Relaxed structures: MgZn3Se3Te

Biaxial strain was applied to MgZn3Se3Te in the (11-20) plane. Positive strain is tensile. Indices refer to the conventional cell of the ordered crystal (P3m1). The atoms and the rest of the lattice relaxed, so that the only stress is the imposed one.

MgZn3Se3Te (P3m1), relaxed in WC (GPAW):
{"group": "P3m1", "cell": {"a": 4.108, "c": 13.489}, "sites": [["Mg", "1a", 0, 0, 0.7463], ["Se", "1a", 0, 0, 0.4429], ["Se", "1a", 0, 0, 0.9378], ["Se", "1c", "2/3", "1/3", 0.6796], ["Te", "1c", "2/3", "1/3", 0.1887], ["Zn", "1a", 0, 0, 0.262], ["Zn", "1c", "2/3", "1/3", 0.4985], ["Zn", "1c", "2/3", "1/3", 0.9943]]}

MgZn3Se3Te (P3m1), -1% biaxial strain in the (11-20) plane, relaxed in HSE06 (our DFT code):
{"group": "Cm", "cell": {"a": 7.124, "b": 4.191, "c": 13.47, "beta": 90.0}, "sites": [["Mg", "2a", 0.1661, 0.5, 0.7451], ["Se", "2a", 0.169, 0.5, 0.4443], ["Se", "2a", 0.1697, 0.5, 0.9361], ["Se", "2a", 0.33, 0, 0.6823], ["Te", "2a", 0.3303, 0, 0.1885], ["Zn", "2a", 0.1664, 0.5, 0.2619], ["Zn", "2a", 0.3338, 0, 0.4996], ["Zn", "2a", 0.3346, 0, 0.992]]}

MgZn3Se3Te (P3m1), -1% biaxial strain in the (11-20) plane, relaxed in PBEsol (our DFT code):
{"group": "Cm", "cell": {"a": 7.048, "b": 4.148, "c": 13.358, "beta": 90.0}, "sites": [["Mg", "2a", 0.1657, 0.5, 0.7457], ["Se", "2a", 0.1693, 0.5, 0.4437], ["Se", "2a", 0.1703, 0.5, 0.9378], ["Se", "2a", 0.3294, 0, 0.6805], ["Te", "2a", 0.3301, 0, 0.1888], ["Zn", "2a", 0.1663, 0.5, 0.262], ["Zn", "2a", 0.334, 0, 0.4984], ["Zn", "2a", 0.3349, 0, 0.9931]]}

MgZn3Se3Te (P3m1), -1% biaxial strain in the (11-20) plane, relaxed in r2SCAN (our DFT code):
{"group": "Cm", "cell": {"a": 7.089, "b": 4.171, "c": 13.422, "beta": 90.0}, "sites": [["Mg", "2a", 0.1661, 0.5, 0.7452], ["Se", "2a", 0.1691, 0.5, 0.444], ["Se", "2a", 0.1698, 0.5, 0.9367], ["Se", "2a", 0.3299, 0, 0.6815], ["Te", "2a", 0.3302, 0, 0.1887], ["Zn", "2a", 0.1663, 0.5, 0.262], ["Zn", "2a", 0.3339, 0, 0.4992], ["Zn", "2a", 0.3347, 0, 0.9927]]}

MgZn3Se3Te (P3m1), -0.5% biaxial strain in the (11-20) plane, relaxed in HSE06 (our DFT code):
{"group": "Cm", "cell": {"a": 7.16, "b": 4.173, "c": 13.538, "beta": 90.0}, "sites": [["Mg", "2a", 0.1664, 0.5, 0.7453], ["Se", "2a", 0.1678, 0.5, 0.444], ["Se", "2a", 0.1681, 0.5, 0.936], ["Se", "2a", 0.3317, 0, 0.682], ["Te", "2a", 0.3319, 0, 0.1884], ["Zn", "2a", 0.1665, 0.5, 0.2621], ["Zn", "2a", 0.3336, 0, 0.4997], ["Zn", "2a", 0.3339, 0, 0.9924]]}

MgZn3Se3Te (P3m1), -0.5% biaxial strain in the (11-20) plane, relaxed in PBEsol (our DFT code):
{"group": "Cm", "cell": {"a": 7.083, "b": 4.129, "c": 13.425, "beta": 90.0}, "sites": [["Mg", "2a", 0.1663, 0.5, 0.7459], ["Se", "2a", 0.1679, 0.5, 0.4434], ["Se", "2a", 0.1683, 0.5, 0.9377], ["Se", "2a", 0.3315, 0, 0.6801], ["Te", "2a", 0.3318, 0, 0.1887], ["Zn", "2a", 0.1666, 0.5, 0.2621], ["Zn", "2a", 0.3336, 0, 0.4985], ["Zn", "2a", 0.334, 0, 0.9936]]}

MgZn3Se3Te (P3m1), -0.5% biaxial strain in the (11-20) plane, relaxed in r2SCAN (our DFT code):
{"group": "Cm", "cell": {"a": 7.125, "b": 4.152, "c": 13.49, "beta": 90.0}, "sites": [["Mg", "2a", 0.1664, 0.5, 0.7454], ["Se", "2a", 0.1678, 0.5, 0.4437], ["Se", "2a", 0.1681, 0.5, 0.9365], ["Se", "2a", 0.3317, 0, 0.6811], ["Te", "2a", 0.3319, 0, 0.1887], ["Zn", "2a", 0.1665, 0.5, 0.2622], ["Zn", "2a", 0.3336, 0, 0.4993], ["Zn", "2a", 0.3339, 0, 0.9931]]}

MgZn3Se3Te (P3m1), +0.5% biaxial strain in the (11-20) plane, relaxed in HSE06 (our DFT code):
{"group": "Cm", "cell": {"a": 7.232, "b": 4.138, "c": 13.674, "beta": 90.0}, "sites": [["Mg", "2a", 0.3332, 0, 0.2543], ["Se", "2a", 0.1652, 0.5, 0.3187], ["Se", "2a", 0.3343, 0, 0.5565], ["Se", "2a", 0.3346, 0, 0.0642], ["Te", "2a", 0.1654, 0.5, 0.8117], ["Zn", "2a", 0.1668, 0.5, 0.5], ["Zn", "2a", 0.1671, 0.5, 0.007], ["Zn", "2a", 0.3333, 0, 0.7376]]}

MgZn3Se3Te (P3m1), +0.5% biaxial strain in the (11-20) plane, relaxed in PBEsol (our DFT code):
{"group": "Cm", "cell": {"a": 7.155, "b": 4.093, "c": 13.56, "beta": 90.0}, "sites": [["Mg", "2a", 0.3331, 0, 0.2537], ["Se", "2a", 0.165, 0.5, 0.3206], ["Se", "2a", 0.3345, 0, 0.5573], ["Se", "2a", 0.3348, 0, 0.0625], ["Te", "2a", 0.1653, 0.5, 0.8114], ["Zn", "2a", 0.1669, 0.5, 0.5013], ["Zn", "2a", 0.1672, 0.5, 0.0057], ["Zn", "2a", 0.3333, 0, 0.7375]]}

MgZn3Se3Te (P3m1), +0.5% biaxial strain in the (11-20) plane, relaxed in r2SCAN (our DFT code):
{"group": "Cm", "cell": {"a": 7.197, "b": 4.117, "c": 13.626, "beta": 90.0}, "sites": [["Mg", "2a", 0.3332, 0, 0.2542], ["Se", "2a", 0.1652, 0.5, 0.3195], ["Se", "2a", 0.3344, 0, 0.5569], ["Se", "2a", 0.3347, 0, 0.0637], ["Te", "2a", 0.1653, 0.5, 0.8115], ["Zn", "2a", 0.1669, 0.5, 0.5005], ["Zn", "2a", 0.1672, 0.5, 0.0062], ["Zn", "2a", 0.3332, 0, 0.7375]]}

MgZn3Se3Te (P3m1), +1% biaxial strain in the (11-20) plane, relaxed in HSE06 (our DFT code):
{"group": "Cm", "cell": {"a": 7.268, "b": 4.122, "c": 13.742, "beta": 90.0}, "sites": [["Mg", "2a", 0.3331, 0, 0.2542], ["Se", "2a", 0.1639, 0.5, 0.3189], ["Se", "2a", 0.3353, 0, 0.5568], ["Se", "2a", 0.3358, 0, 0.0643], ["Te", "2a", 0.1642, 0.5, 0.8118], ["Zn", "2a", 0.167, 0.5, 0.4999], ["Zn", "2a", 0.1676, 0.5, 0.0067], ["Zn", "2a", 0.3333, 0, 0.7375]]}

MgZn3Se3Te (P3m1), +1% biaxial strain in the (11-20) plane, relaxed in PBEsol (our DFT code):
{"group": "Cm", "cell": {"a": 7.19, "b": 4.076, "c": 13.628, "beta": 90.0}, "sites": [["Mg", "2a", 0.3329, 0, 0.2536], ["Se", "2a", 0.1635, 0.5, 0.321], ["Se", "2a", 0.3355, 0, 0.5575], ["Se", "2a", 0.3361, 0, 0.0626], ["Te", "2a", 0.1641, 0.5, 0.8115], ["Zn", "2a", 0.167, 0.5, 0.5012], ["Zn", "2a", 0.1677, 0.5, 0.0053], ["Zn", "2a", 0.3333, 0, 0.7374]]}

MgZn3Se3Te (P3m1), +1% biaxial strain in the (11-20) plane, relaxed in r2SCAN (our DFT code):
{"group": "Cm", "cell": {"a": 7.232, "b": 4.101, "c": 13.693, "beta": 90.0}, "sites": [["Mg", "2a", 0.333, 0, 0.2541], ["Se", "2a", 0.1638, 0.5, 0.3198], ["Se", "2a", 0.3353, 0, 0.5572], ["Se", "2a", 0.3358, 0, 0.0638], ["Te", "2a", 0.1641, 0.5, 0.8115], ["Zn", "2a", 0.167, 0.5, 0.5004], ["Zn", "2a", 0.1676, 0.5, 0.0059], ["Zn", "2a", 0.3332, 0, 0.7374]]}

MgZn3Se3Te (P3m1), +1% biaxial strain in the (11-20) plane, relaxed in WC (GPAW):
{"group": "Cm", "cell": {"a": 7.187, "b": 4.074, "c": 13.623, "beta": 90.0}, "sites": [["Mg", "2a", 0.3328, 0, 0.2534], ["Se", "2a", 0.1635, 0.5, 0.3211], ["Se", "2a", 0.3355, 0, 0.5577], ["Se", "2a", 0.3362, 0, 0.0624], ["Te", "2a", 0.164, 0.5, 0.8114], ["Zn", "2a", 0.1671, 0.5, 0.5013], ["Zn", "2a", 0.1677, 0.5, 0.005], ["Zn", "2a", 0.3332, 0, 0.7377]]}

MgZn3Se3Te (P3m1), +1% biaxial strain in the (11-20) plane, other dimensions held, relaxed in HSE06 (our DFT code):
{"group": "Cm", "cell": {"a": 7.268, "b": 4.155, "c": 13.742, "beta": 90.0}, "sites": [["Mg", "2a", 0.3332, 0, 0.2544], ["Se", "2a", 0.1651, 0.5, 0.3187], ["Se", "2a", 0.3344, 0, 0.5566], ["Se", "2a", 0.3347, 0, 0.0642], ["Te", "2a", 0.1653, 0.5, 0.8115], ["Zn", "2a", 0.1669, 0.5, 0.5], ["Zn", "2a", 0.1672, 0.5, 0.0068], ["Zn", "2a", 0.3333, 0, 0.7377]]}

MgZn3Se3Te (P3m1), +1% biaxial strain in the (11-20) plane, other dimensions held, relaxed in PBEsol (our DFT code):
{"group": "Cm", "cell": {"a": 7.19, "b": 4.11, "c": 13.628, "beta": 90.0}, "sites": [["Mg", "2a", 0.3331, 0, 0.2538], ["Se", "2a", 0.165, 0.5, 0.3207], ["Se", "2a", 0.3345, 0, 0.5574], ["Se", "2a", 0.3348, 0, 0.0624], ["Te", "2a", 0.1652, 0.5, 0.8112], ["Zn", "2a", 0.1669, 0.5, 0.5013], ["Zn", "2a", 0.1672, 0.5, 0.0055], ["Zn", "2a", 0.3333, 0, 0.7376]]}

MgZn3Se3Te (P3m1), +1% biaxial strain in the (11-20) plane, other dimensions held, relaxed in r2SCAN (our DFT code):
{"group": "Cm", "cell": {"a": 7.232, "b": 4.134, "c": 13.693, "beta": 90.0}, "sites": [["Mg", "2a", 0.3332, 0, 0.2543], ["Se", "2a", 0.1651, 0.5, 0.3196], ["Se", "2a", 0.3344, 0, 0.557], ["Se", "2a", 0.3347, 0, 0.0636], ["Te", "2a", 0.1652, 0.5, 0.8113], ["Zn", "2a", 0.1669, 0.5, 0.5004], ["Zn", "2a", 0.1672, 0.5, 0.0061], ["Zn", "2a", 0.3332, 0, 0.7376]]}
